Computed properties of YbPdAg4 (F-43m)

YbPdAg4 was derived from YbPdCu4 (F-43m) by replacing Cu by Ag.

Structure relaxed by r2SCAN in a DFT program. Relaxed separately: the hybrid HSE06 and PBEsol.

Computing times, on virtual CPUs of a shared Intel Xeon server
Method | k-points | One run
r2SCAN | 10×10×10 | 2.1 min on 4 CPUs
PBEsol | 10×10×10 | 3.4 min on 1 CPU
r2SCAN+SOC | 10×10×10 | 5.1 min on 8 CPUs
HSE06 | 8×8×8 | 3.7 min on 16 CPUs
One run is the wall time to compute the 6-atom cell from scratch, at fixed geometry with those k-points, plus any analysis of its bands, orbitals and charges, which differs between methods.

HSE06 tends to make a metal's bands too wide and its moments too large, so a GGA is often nearer to measurement. The density of states is a broadened average over interpolated bands, and can be 20% or more from the value at the Fermi level itself.

The crystal is cubic (F-43m). Its primitive cell in JSON:
{"lattice_angstrom": [[0.0, 3.8474, 3.8474], [3.8474, 0.0, 3.8474], [3.8474, 3.8474, 0.0]], "species": ["Ag", "Ag", "Ag", "Ag", "Pd", "Yb"], "fractional": [[0.3754, 0.8738, 0.3754], [0.3754, 0.3754, 0.8738], [0.3754, 0.3754, 0.3754], [0.8738, 0.3754, 0.3754], [0.75, 0.75, 0.75], [0.0, 0.0, 0.0]]}

Property | r2SCAN | HSE06 | PBEsol
Formation energy (eV/atom) | −0.214 | −0.216 | −0.194
Volume per atom (Å³) | 18.98 | 19.78 | 18.39
Bulk modulus (GPa) | n/a | n/a | 103
Density of states at E_F (states/eV per atom) | 1.37 | 0.22 | 1.59
Shear modulus (GPa) | n/a | n/a | 39
Debye temperature from elasticity (K) | n/a | n/a | 241

It has no band gap in r2SCAN, and the states at the Fermi level are mainly Yb f. It has none in HSE06 either. With 13×13×13 k-points in place of 10×10×10, r2SCAN gives a density of states at E_F of 1.81 states/eV per atom.

At 0 K, r2SCAN finds no imaginary vibration at the zone centre, though the machine-learned potential MACE-MPA-0 finds a vibration that is very soft or unstable.